Relaxed structures: YLuN2

Biaxial strain was applied to YLuN2 in the (0001) plane. Positive strain is tensile. Indices refer to the conventional cell of the ordered crystal (P-3m1). On the cubic axes of the simpler crystal in which Y and Lu aren't told apart, (0001) is of the type {111}. The atoms and the rest of the lattice relaxed, so that the only stress is the imposed one.

YLuN2 (P-3m1), relaxed in HSE06 (VASP):
{"group": "P-3m1", "cell": {"a": 3.411, "c": 16.714}, "sites": [["Lu", "1a", 0, 0, 0], ["Lu", "2d", "1/3", "2/3", 0.1639], ["N", "2c", 0, 0, 0.246], ["N", "2d", "1/3", "2/3", 0.4153], ["N", "2d", "1/3", "2/3", 0.918], ["Y", "1b", 0, 0, 0.5], ["Y", "2d", "1/3", "2/3", 0.6695]]}

YLuN2 (P-3m1), relaxed in WC (SIESTA):
{"group": "P-3m1", "cell": {"a": 3.387, "c": 16.599}, "sites": [["Lu", "1a", 0, 0, 0], ["Lu", "2d", "1/3", "2/3", 0.1628], ["N", "2c", 0, 0, 0.244], ["N", "2d", "1/3", "2/3", 0.4147], ["N", "2d", "1/3", "2/3", 0.9186], ["Y", "1b", 0, 0, 0.5], ["Y", "2d", "1/3", "2/3", 0.6705]]}

YLuN2 (P-3m1), -1.2% biaxial strain in the (0001) plane, relaxed in HSE06 (VASP):
{"group": "P-3m1", "cell": {"a": 3.37, "c": 16.803}, "sites": [["Lu", "1a", 0, 0, 0], ["Lu", "2d", "1/3", "2/3", 0.1639], ["N", "2c", 0, 0, 0.2459], ["N", "2d", "1/3", "2/3", 0.4153], ["N", "2d", "1/3", "2/3", 0.9181], ["Y", "1b", 0, 0, 0.5], ["Y", "2d", "1/3", "2/3", 0.6695]]}

YLuN2 (P-3m1), -1.2% biaxial strain in the (0001) plane, relaxed in PBEsol (VASP):
{"group": "P-3m1", "cell": {"a": 3.342, "c": 16.669}, "sites": [["Lu", "1a", 0, 0, 0], ["Lu", "2d", "1/3", "2/3", 0.163], ["N", "2c", 0, 0, 0.2441], ["N", "2d", "1/3", "2/3", 0.4147], ["N", "2d", "1/3", "2/3", 0.9186], ["Y", "1b", 0, 0, 0.5], ["Y", "2d", "1/3", "2/3", 0.6704]]}

YLuN2 (P-3m1), -1.2% biaxial strain in the (0001) plane, relaxed in r2SCAN (VASP):
{"group": "P-3m1", "cell": {"a": 3.37, "c": 16.805}, "sites": [["Lu", "1a", 0, 0, 0], ["Lu", "2d", "1/3", "2/3", 0.163], ["N", "2c", 0, 0, 0.2444], ["N", "2d", "1/3", "2/3", 0.4148], ["N", "2d", "1/3", "2/3", 0.9185], ["Y", "1b", 0, 0, 0.5], ["Y", "2d", "1/3", "2/3", 0.6704]]}

YLuN2 (P-3m1), -1.2% biaxial strain in the (0001) plane, relaxed in MS0 (VASP):
{"group": "P-3m1", "cell": {"a": 3.364, "c": 16.772}, "sites": [["Lu", "1a", 0, 0, 0], ["Lu", "2d", "1/3", "2/3", 0.1631], ["N", "2c", 0, 0, 0.2444], ["N", "2d", "1/3", "2/3", 0.4148], ["N", "2d", "1/3", "2/3", 0.9185], ["Y", "1b", 0, 0, 0.5], ["Y", "2d", "1/3", "2/3", 0.6704]]}

YLuN2 (P-3m1), -1.2% biaxial strain in the (0001) plane, relaxed in WC (SIESTA):
{"group": "P-3m1", "cell": {"a": 3.346, "c": 16.694}, "sites": [["Lu", "1a", 0, 0, 0], ["Lu", "2d", "1/3", "2/3", 0.1628], ["N", "2c", 0, 0, 0.2438], ["N", "2d", "1/3", "2/3", 0.4146], ["N", "2d", "1/3", "2/3", 0.9187], ["Y", "1b", 0, 0, 0.5], ["Y", "2d", "1/3", "2/3", 0.6706]]}

YLuN2 (P-3m1), +1.2% biaxial strain in the (0001) plane, relaxed in HSE06 (VASP):
{"group": "P-3m1", "cell": {"a": 3.452, "c": 16.626}, "sites": [["Lu", "1a", 0, 0, 0], ["Lu", "2d", "1/3", "2/3", 0.1639], ["N", "2c", 0, 0, 0.2461], ["N", "2d", "1/3", "2/3", 0.4153], ["N", "2d", "1/3", "2/3", 0.918], ["Y", "1b", 0, 0, 0.5], ["Y", "2d", "1/3", "2/3", 0.6694]]}

YLuN2 (P-3m1), +1.2% biaxial strain in the (0001) plane, relaxed in PBEsol (VASP):
{"group": "P-3m1", "cell": {"a": 3.423, "c": 16.478}, "sites": [["Lu", "1a", 0, 0, 0], ["Lu", "2d", "1/3", "2/3", 0.1631], ["N", "2c", 0, 0, 0.2444], ["N", "2d", "1/3", "2/3", 0.4148], ["N", "2d", "1/3", "2/3", 0.9185], ["Y", "1b", 0, 0, 0.5], ["Y", "2d", "1/3", "2/3", 0.6703]]}

YLuN2 (P-3m1), +1.2% biaxial strain in the (0001) plane, relaxed in r2SCAN (VASP):
{"group": "P-3m1", "cell": {"a": 3.452, "c": 16.622}, "sites": [["Lu", "1a", 0, 0, 0], ["Lu", "2d", "1/3", "2/3", 0.163], ["N", "2c", 0, 0, 0.2445], ["N", "2d", "1/3", "2/3", 0.4148], ["N", "2d", "1/3", "2/3", 0.9185], ["Y", "1b", 0, 0, 0.5], ["Y", "2d", "1/3", "2/3", 0.6703]]}

YLuN2 (P-3m1), +1.2% biaxial strain in the (0001) plane, relaxed in WC (SIESTA):
{"group": "P-3m1", "cell": {"a": 3.427, "c": 16.506}, "sites": [["Lu", "1a", 0, 0, 0], ["Lu", "2d", "1/3", "2/3", 0.1629], ["N", "2c", 0, 0, 0.2441], ["N", "2d", "1/3", "2/3", 0.4147], ["N", "2d", "1/3", "2/3", 0.9186], ["Y", "1b", 0, 0, 0.5], ["Y", "2d", "1/3", "2/3", 0.6705]]}

YLuN2 (P-3m1), +2.4% biaxial strain in the (0001) plane, relaxed in HSE06 (VASP):
{"group": "P-3m1", "cell": {"a": 3.493, "c": 16.539}, "sites": [["Lu", "1a", 0, 0, 0], ["Lu", "2d", "1/3", "2/3", 0.164], ["N", "2c", 0, 0, 0.2461], ["N", "2d", "1/3", "2/3", 0.4153], ["N", "2d", "1/3", "2/3", 0.918], ["Y", "1b", 0, 0, 0.5], ["Y", "2d", "1/3", "2/3", 0.6694]]}

YLuN2 (P-3m1), +2.4% biaxial strain in the (0001) plane, relaxed in PBEsol (VASP):
{"group": "P-3m1", "cell": {"a": 3.463, "c": 16.382}, "sites": [["Lu", "1a", 0, 0, 0], ["Lu", "2d", "1/3", "2/3", 0.1631], ["N", "2c", 0, 0, 0.2445], ["N", "2d", "1/3", "2/3", 0.4149], ["N", "2d", "1/3", "2/3", 0.9185], ["Y", "1b", 0, 0, 0.5], ["Y", "2d", "1/3", "2/3", 0.6703]]}

YLuN2 (P-3m1), +2.4% biaxial strain in the (0001) plane, relaxed in r2SCAN (VASP):
{"group": "P-3m1", "cell": {"a": 3.493, "c": 16.531}, "sites": [["Lu", "1a", 0, 0, 0], ["Lu", "2d", "1/3", "2/3", 0.1629], ["N", "2c", 0, 0, 0.2445], ["N", "2d", "1/3", "2/3", 0.4148], ["N", "2d", "1/3", "2/3", 0.9185], ["Y", "1b", 0, 0, 0.5], ["Y", "2d", "1/3", "2/3", 0.6703]]}

YLuN2 (P-3m1), +2.4% biaxial strain in the (0001) plane, relaxed in WC (SIESTA):
{"group": "P-3m1", "cell": {"a": 3.468, "c": 16.417}, "sites": [["Lu", "1a", 0, 0, 0], ["Lu", "2d", "1/3", "2/3", 0.1629], ["N", "2c", 0, 0, 0.2443], ["N", "2d", "1/3", "2/3", 0.4148], ["N", "2d", "1/3", "2/3", 0.9185], ["Y", "1b", 0, 0, 0.5], ["Y", "2d", "1/3", "2/3", 0.6704]]}

YLuN2 (P-3m1), +2.4% biaxial strain in the (0001) plane, other dimensions held, relaxed in HSE06 (VASP):
{"group": "P-3m1", "cell": {"a": 3.493, "c": 16.714}, "sites": [["Lu", "1a", 0, 0, 0], ["Lu", "2d", "1/3", "2/3", 0.164], ["N", "2c", 0, 0, 0.2462], ["N", "2d", "1/3", "2/3", 0.4153], ["N", "2d", "1/3", "2/3", 0.918], ["Y", "1b", 0, 0, 0.5], ["Y", "2d", "1/3", "2/3", 0.6694]]}

YLuN2 (P-3m1), +2.4% biaxial strain in the (0001) plane, other dimensions held, relaxed in PBEsol (VASP):
{"group": "P-3m1", "cell": {"a": 3.463, "c": 16.573}, "sites": [["Lu", "1a", 0, 0, 0], ["Lu", "2d", "1/3", "2/3", 0.1631], ["N", "2c", 0, 0, 0.2446], ["N", "2d", "1/3", "2/3", 0.4149], ["N", "2d", "1/3", "2/3", 0.9184], ["Y", "1b", 0, 0, 0.5], ["Y", "2d", "1/3", "2/3", 0.6702]]}

YLuN2 (P-3m1), +2.4% biaxial strain in the (0001) plane, other dimensions held, relaxed in r2SCAN (VASP):
{"group": "P-3m1", "cell": {"a": 3.493, "c": 16.714}, "sites": [["Lu", "1a", 0, 0, 0], ["Lu", "2d", "1/3", "2/3", 0.1631], ["N", "2c", 0, 0, 0.2446], ["N", "2d", "1/3", "2/3", 0.4149], ["N", "2d", "1/3", "2/3", 0.9184], ["Y", "1b", 0, 0, 0.5], ["Y", "2d", "1/3", "2/3", 0.6702]]}

YLuN2 (P-3m1), +2.4% biaxial strain in the (0001) plane, other dimensions held, relaxed in WC (SIESTA):
{"group": "P-3m1", "cell": {"a": 3.468, "c": 16.599}, "sites": [["Lu", "1a", 0, 0, 0], ["Lu", "2d", "1/3", "2/3", 0.163], ["N", "2c", 0, 0, 0.2444], ["N", "2d", "1/3", "2/3", 0.4148], ["N", "2d", "1/3", "2/3", 0.9185], ["Y", "1b", 0, 0, 0.5], ["Y", "2d", "1/3", "2/3", 0.6703]]}
